Relaxed structures: BaIrRhSi2

Films of BaIrRhSi2 with (100) faces were cut to different thicknesses. Each has the bulk's composition, and bare surfaces. The in-plane lattice was held at the bulk's, and all atoms relaxed.

BaIrRhSi2 (I-4m2), relaxed in r2SCAN (VASP):
{"group": "I-4m2", "cell": {"a": 4.117, "c": 12.145}, "sites": [["Ba", "2a", 0, 0, 0], ["Ir", "2d", 0, 0.5, 0.75], ["Rh", "2c", 0, 0.5, 0.25], ["Si", "4e", 0, 0, 0.3461]]}

The (100) surface of BaIrRhSi2 (I-4m2), 4.1 Å film, relaxed in r2SCAN (VASP):
10
Lattice="4.1167 0 0 0 12.1453 0 0 0 15.0492" pbc="T T F"
Si 2.058 2.667 5.756
Rh 0 3.352 6.316
Si 2.058 9.512 6.364
Ir 0 8.732 6.986
Ba 2.058 6.1 7.303
Ba 0 0.027 7.747
Ir 2.058 2.66 8.063
Si 0 3.44 8.685
Rh 2.058 9.425 8.733
Si 0 8.74 9.293

The (100) surface of BaIrRhSi2 (I-4m2), 4.1 Å film, relaxed in PBEsol (VASP):
10
Lattice="4.0983 0 0 0 11.6967 0 0 0 15.0492" pbc="T T F"
Si 2.049 2.247 5.95
Si 2.049 9.447 6.342
Rh 0 3.066 6.39
Ir 0 8.565 6.83
Ba 2.049 5.917 6.976
Ba 0 0.068 8.074
Ir 2.049 2.717 8.22
Si 0 3.599 8.707
Rh 2.049 8.914 8.659
Si 0 8.096 9.099

The (100) surface of BaIrRhSi2 (I-4m2), 6.1 Å film, relaxed in r2SCAN (VASP):
15
Lattice="4.1167 0 0 0 12.1453 0 0 0 17.0984" pbc="T T F"
Ba 2.058 6.157 5.96
Si 2.058 9.722 6.453
Si 2.058 2.393 6.556
Rh 0 3.353 6.697
Ir 0 8.754 6.684
Ir 2.058 3.641 8.549
Si 0 4.835 8.549
Si 0 7.337 8.549
Rh 2.058 8.547 8.549
Ba 0 12.043 8.549
Rh 0 3.353 10.401
Ir 0 8.754 10.414
Si 2.058 2.393 10.543
Si 2.058 9.722 10.645
Ba 2.058 6.157 11.138

The (100) surface of BaIrRhSi2 (I-4m2), 6.1 Å film, relaxed in PBEsol (VASP):
15
Lattice="4.0983 0 0 0 11.6967 0 0 0 17.0984" pbc="T T F"
Ba 2.049 5.931 6.027
Si 2.049 9.486 6.441
Si 2.049 2.182 6.537
Rh 0 3.152 6.701
Ir 0 8.507 6.684
Ir 2.049 3.414 8.549
Si 0 4.621 8.549
Si 0 7.097 8.549
Rh 2.049 8.314 8.549
Ba 0 11.611 8.549
Rh 0 3.152 10.397
Ir 0 8.507 10.414
Si 2.049 2.182 10.562
Si 2.049 9.486 10.658
Ba 2.049 5.931 11.071

The (100) surface of BaIrRhSi2 (I-4m2), 8.2 Å film, relaxed in r2SCAN (VASP):
20
Lattice="4.1167 0 0 0 12.1453 0 0 0 19.1475" pbc="T T F"
Ba 2.058 6.132 6.173
Si 2.058 2.624 6.406
Si 2.058 9.509 6.393
Rh 0 3.514 6.744
Ir 0 8.624 6.818
Ba 0 12.105 7.873
Ir 2.058 3.338 8.649
Rh 2.058 8.808 8.712
Si 0 4.535 8.864
Si 0 7.609 8.92
Si 2.058 1.536 10.228
Si 2.058 10.608 10.283
Rh 0 2.736 10.436
Ir 0 9.411 10.499
Ba 2.058 6.033 11.274
Ir 2.058 2.552 12.33
Rh 2.058 9.586 12.403
Si 0 8.697 12.742
Si 0 3.436 12.755
Ba 0 0.059 12.974

The (100) surface of BaIrRhSi2 (I-4m2), 8.2 Å film, relaxed in PBEsol (VASP):
20
Lattice="4.0983 0 0 0 11.6967 0 0 0 19.1475" pbc="T T F"
Ba 2.049 5.892 6.133
Si 2.049 2.502 6.442
Si 2.049 9.202 6.426
Rh 0 3.404 6.782
Ir 0 8.28 6.832
Ba 0 11.661 7.876
Ir 2.049 3.23 8.681
Rh 2.049 8.468 8.721
Si 0 4.461 8.884
Si 0 7.233 8.925
Si 2.049 1.384 10.223
Si 2.049 10.31 10.264
Rh 0 2.619 10.427
Ir 0 9.079 10.466
Ba 2.049 5.812 11.272
Ir 2.049 2.432 12.316
Rh 2.049 9.252 12.365
Si 0 3.353 12.722
Si 0 8.35 12.706
Ba 0 0.044 13.014
